Relaxed structures: WAlO4

The Al and W atoms of WAlO4 were arranged in different patterns on the sites that they share. All patterns used one cell of 24 atoms with 8 of these sites, and the atoms and the lattice relaxed.

WAlO4 (Cmmm), relaxed in PBEsol (GPAW):
{"group": "Cmmm", "cell": {"a": 6.361, "b": 6.66, "c": 2.821}, "sites": [["Al", "2a", 0, 0, 0], ["O", "4h", 0.1999, 0, 0.5], ["O", "4i", 0, 0.2862, 0], ["W", "2c", 0, 0.5, 0.5]]}

WAlO4 (P-421m), relaxed in r2SCAN (VASP):
{"group": "P-42_1m", "cell": {"a": 4.541, "c": 5.888}, "sites": [["Al", "2c", 0, 0.5, 0.3799], ["O", "4e", 0.192, 0.308, 0.1286], ["O", "4e", 0.2003, 0.2997, 0.6199], ["W", "2c", 0, 0.5, 0.8639]]}

WAlO4 (P-421m), relaxed in PBEsol (GPAW):
{"group": "P-42_1m", "cell": {"a": 4.546, "c": 5.886}, "sites": [["Al", "2c", 0, 0.5, 0.3791], ["O", "4e", 0.1936, 0.3064, 0.1257], ["O", "4e", 0.2001, 0.2999, 0.6214], ["W", "2c", 0, 0.5, 0.8643]]}

WAlO4 (Immm), relaxed in r2SCAN (VASP):
{"group": "Immm", "cell": {"a": 6.374, "b": 6.573, "c": 11.64}, "sites": [["Al", "4i", 0, 0, 0.2553], ["Al", "4j", 0, 0.5, 0.1276], ["O", "4g", 0, 0.2968, 0], ["O", "4h", 0, 0.285, 0.5], ["O", "8l", 0, 0.3046, 0.251], ["O", "8m", 0.1925, 0, 0.1353], ["O", "8m", 0.1998, 0, 0.3765], ["W", "2a", 0, 0, 0], ["W", "2c", 0, 0, 0.5], ["W", "4j", 0, 0.5, 0.3781]]}

WAlO4 (Immm), relaxed in PBEsol (GPAW):
{"group": "Immm", "cell": {"a": 6.487, "b": 6.517, "c": 11.576}, "sites": [["Al", "4i", 0, 0, 0.2534], ["Al", "4j", 0, 0.5, 0.1235], ["O", "4g", 0, 0.3016, 0], ["O", "4h", 0, 0.2902, 0.5], ["O", "8l", 0, 0.3028, 0.2476], ["O", "8m", 0.1971, 0, 0.3754], ["O", "8m", 0.1974, 0, 0.1262], ["W", "2a", 0, 0, 0], ["W", "2c", 0, 0, 0.5], ["W", "4j", 0, 0.5, 0.3735]]}

WAlO4 (Imm2), relaxed in r2SCAN (VASP):
{"group": "Imm2", "cell": {"a": 6.371, "b": 6.562, "c": 11.599}, "sites": [["Al", "2a", 0, 0, 0.0182], ["Al", "2a", 0, 0, 0.2447], ["Al", "2a", 0, 0, 0.4914], ["Al", "2b", 0, 0.5, 0.6304], ["O", "4c", 0.1935, 0, 0.6155], ["O", "4c", 0.1944, 0, 0.8775], ["O", "4c", 0.1963, 0, 0.374], ["O", "4c", 0.2029, 0, 0.1297], ["O", "4d", 0, 0.2736, 0.998], ["O", "4d", 0, 0.2991, 0.7502], ["O", "4d", 0, 0.3001, 0.4972], ["O", "4d", 0, 0.308, 0.2508], ["W", "2a", 0, 0, 0.75], ["W", "2b", 0, 0.5, 0.1108], ["W", "2b", 0, 0.5, 0.3815], ["W", "2b", 0, 0.5, 0.8871]]}

WAlO4 (Imm2), relaxed in PBEsol (GPAW):
{"group": "Imm2", "cell": {"a": 6.379, "b": 6.572, "c": 11.586}, "sites": [["Al", "2a", 0, 0, 0.0172], ["Al", "2a", 0, 0, 0.2449], ["Al", "2a", 0, 0, 0.4918], ["Al", "2b", 0, 0.5, 0.6305], ["O", "4c", 0.1946, 0, 0.6175], ["O", "4c", 0.195, 0, 0.8766], ["O", "4c", 0.1976, 0, 0.374], ["O", "4c", 0.2036, 0, 0.1294], ["O", "4d", 0, 0.2755, 0.9979], ["O", "4d", 0, 0.2985, 0.7514], ["O", "4d", 0, 0.2998, 0.496], ["O", "4d", 0, 0.3091, 0.2504], ["W", "2a", 0, 0, 0.7503], ["W", "2b", 0, 0.5, 0.1111], ["W", "2b", 0, 0.5, 0.3808], ["W", "2b", 0, 0.5, 0.8869]]}
